Relaxed structures: Mn3Ge

Biaxial strain was applied to Mn3Ge in the (0001) plane. Positive strain is tensile. The atoms and the rest of the lattice relaxed, so that the only stress is the imposed one.

Mn3Ge (P63/mmc), +0.8% biaxial strain in the (0001) plane, spin-polarized, relaxed in r2SCAN:
{"group": "P6_3/mmc", "cell": {"a": 5.497, "c": 4.373}, "sites": [["Ge", "2d", "1/3", "2/3", 0.75], ["Mn", "6h", 0.1687, 0.3375, 0.25]]}

Mn3Ge (P63/mmc), +0.8% biaxial strain in the (0001) plane, spin-polarized, relaxed in PBEsol:
{"group": "P6_3/mmc", "cell": {"a": 5.126, "c": 4.085}, "sites": [["Ge", "2d", "1/3", "2/3", 0.75], ["Mn", "6h", 0.1607, 0.3214, 0.25]]}

Mn3Ge (P63/mmc), +1.6% biaxial strain in the (0001) plane, spin-polarized, relaxed in r2SCAN:
{"group": "P6_3/mmc", "cell": {"a": 5.54, "c": 4.371}, "sites": [["Ge", "2d", "1/3", "2/3", 0.75], ["Mn", "6h", 0.1688, 0.3375, 0.25]]}

Mn3Ge (P63/mmc), +1.6% biaxial strain in the (0001) plane, spin-polarized, relaxed in PBEsol:
{"group": "P6_3/mmc", "cell": {"a": 5.166, "c": 4.065}, "sites": [["Ge", "2d", "1/3", "2/3", 0.75], ["Mn", "6h", 0.1605, 0.3209, 0.25]]}

Mn3Ge (P63/mmc), +2.4% biaxial strain in the (0001) plane, spin-polarized, relaxed in r2SCAN:
{"group": "P6_3/mmc", "cell": {"a": 5.584, "c": 4.36}, "sites": [["Ge", "2d", "1/3", "2/3", 0.75], ["Mn", "6h", 0.1688, 0.3376, 0.25]]}

Mn3Ge (P63/mmc), +2.4% biaxial strain in the (0001) plane, spin-polarized, relaxed in PBEsol:
{"group": "P6_3/mmc", "cell": {"a": 5.207, "c": 4.045}, "sites": [["Ge", "2d", "1/3", "2/3", 0.75], ["Mn", "6h", 0.1602, 0.3204, 0.25]]}

Mn3Ge (P63/mmc), +2.4% biaxial strain in the (0001) plane, spin-polarized, relaxed in HISS:
{"group": "P6_3/mmc", "cell": {"a": 5.936, "c": 4.635}, "sites": [["Ge", "2d", "1/3", "2/3", 0.75], ["Mn", "6h", 0.1677, 0.3355, 0.25]]}

Mn3Ge (P63/mmc), +2.4% biaxial strain in the (0001) plane, spin-polarized, relaxed in HSE06:
{"group": "P6_3/mmc", "cell": {"a": 5.909, "c": 4.499}, "sites": [["Ge", "2d", "1/3", "2/3", 0.75], ["Mn", "6h", 0.1674, 0.3348, 0.25]]}

Mn3Ge (P63/mmc), +2.4% biaxial strain in the (0001) plane, other dimensions held, spin-polarized, relaxed in r2SCAN:
{"group": "P6_3/mmc", "cell": {"a": 5.584, "c": 4.384}, "sites": [["Ge", "2d", "1/3", "2/3", 0.75], ["Mn", "6h", 0.1687, 0.3375, 0.25]]}

Mn3Ge (P63/mmc), +2.4% biaxial strain in the (0001) plane, other dimensions held, spin-polarized, relaxed in PBEsol:
{"group": "P6_3/mmc", "cell": {"a": 5.207, "c": 4.104}, "sites": [["Ge", "2d", "1/3", "2/3", 0.75], ["Mn", "6h", 0.1602, 0.3203, 0.25]]}
